Relaxed structures: SnPS3

Sheets with different numbers of (0001) layers were taken from layered SnPS3, stacked as in the bulk. Indices refer to the conventional cell of the ordered crystal (R-3). Each sheet stands free in vacuum, and its atoms and in-plane lattice relaxed.

SnPS3 (R-3), relaxed in rev-vdW-DF2 (VASP):
{"group": "R-3", "cell": {"a": 6.598, "c": 19.109}, "sites": [["P", "6c", 0, 0, 0.4417], ["S", "18f", 0.0052, 0.5929, 0.2547], ["Sn", "6c", 0, 0, 0.1904]]}

A sheet of SnPS3 (R-3), 1 layer, relaxed in rev-vdW-DF2 (VASP):
10
Lattice="6.5794 0 0 -3.2897 5.6979 0 0 0 16.3653" pbc="T T F"
S -0.568 1.915 6.499
S 1.915 4.248 6.499
S -1.347 5.232 6.499
P 0 3.799 7.065
Sn 3.29 1.899 7.741
Sn 0 0 8.624
P 0 3.799 9.3
S 1.347 2.365 9.866
S -1.915 3.349 9.866
S 0.568 5.682 9.866

A sheet of SnPS3 (R-3), 2 layers, relaxed in rev-vdW-DF2 (VASP):
20
Lattice="6.585 0 0 -3.2925 5.7028 0 0 0 22.7348" pbc="T T F"
S -0.577 1.918 6.481
S 1.92 4.244 6.481
S -1.343 5.243 6.481
P 0 3.802 7.038
Sn 3.293 1.901 7.719
Sn 0 0 8.621
P 0 3.802 9.271
S 1.334 2.36 9.847
S -1.916 3.368 9.847
S 0.582 5.678 9.847
S 1.916 0.434 12.887
S 5.251 1.442 12.887
S 2.71 3.827 12.887
P 0 0 13.464
Sn 0 3.802 14.114
Sn 3.293 1.901 15.016
P 0 0 15.697
S 0.577 1.884 16.254
S -1.949 4.261 16.254
S 1.373 5.26 16.254
